Relaxed structures: Cs3Sb2Br9

A uniaxial stress strained Cs3Sb2Br9 along [1-100]. Positive strain is tensile. The atoms and the rest of the lattice relaxed, so that the only stress is the imposed one.

Cs3Sb2Br9 (P-3m1), relaxed in PBE:
{"group": "P-3m1", "cell": {"a": 8.15, "c": 9.954}, "sites": [["Br", "3e", 0, 0.5, 0], ["Br", "6i", 0.174, 0.348, 0.6674], ["Cs", "1a", 0, 0, 0], ["Cs", "2d", "1/3", "2/3", 0.33], ["Sb", "2d", "1/3", "2/3", 0.8159]]}

Cs3Sb2Br9 (P-3m1), -1% uniaxial strain along [1-100], relaxed in PBE:
{"group": "C2/m", "cell": {"a": 13.974, "b": 8.173, "c": 9.98, "beta": 90.02}, "sites": [["Br", "2b", 0, 0.5, 0], ["Br", "4e", 0.25, 0.25, 0], ["Br", "4i", 0.1717, 0, 0.3321], ["Br", "8j", 0.0868, 0.2617, 0.6674], ["Cs", "2a", 0, 0, 0], ["Cs", "4i", 0.1671, 0.5, 0.3303], ["Sb", "4i", 0.1672, 0.5, 0.8157]]}

Cs3Sb2Br9 (P-3m1), +1% uniaxial strain along [1-100], relaxed in PBE (doubtful):
{"group": "C2/m", "cell": {"a": 14.257, "b": 8.129, "c": 9.927, "beta": 90.02}, "sites": [["Br", "2b", 0, 0.5, 0], ["Br", "4e", 0.25, 0.25, 0], ["Br", "4i", 0.1762, 0, 0.6668], ["Br", "8j", 0.0872, 0.2603, 0.3326], ["Cs", "2a", 0, 0, 0], ["Cs", "4i", 0.1664, 0.5, 0.6703], ["Sb", "4i", 0.1661, 0.5, 0.1839]]}

Cs3Sb2Br9 (P-3m1), +2% uniaxial strain along [1-100], relaxed in PBE (doubtful):
{"group": "C2/m", "cell": {"a": 14.398, "b": 8.107, "c": 9.902, "beta": 90.0}, "sites": [["Br", "2b", 0, 0.5, 0], ["Br", "4e", 0.25, 0.25, 0], ["Br", "4i", 0.1789, 0, 0.6656], ["Br", "8j", 0.0869, 0.2596, 0.3323], ["Cs", "2a", 0, 0, 0], ["Cs", "4i", 0.1661, 0.5, 0.6706], ["Sb", "4i", 0.1653, 0.5, 0.1837]]}

Cs3Sb2Br9 (P-3m1), +2% uniaxial strain along [1-100], other dimensions held, relaxed in PBE (doubtful):
{"group": "C2/m", "cell": {"a": 14.398, "b": 8.15, "c": 9.954, "beta": 90.0}, "sites": [["Br", "2b", 0, 0.5, 0], ["Br", "4e", 0.25, 0.25, 0], ["Br", "4i", 0.1785, 0, 0.6675], ["Br", "8j", 0.0876, 0.2611, 0.3314], ["Cs", "2a", 0, 0, 0], ["Cs", "4i", 0.1664, 0.5, 0.6709], ["Sb", "4i", 0.1657, 0.5, 0.1829]]}
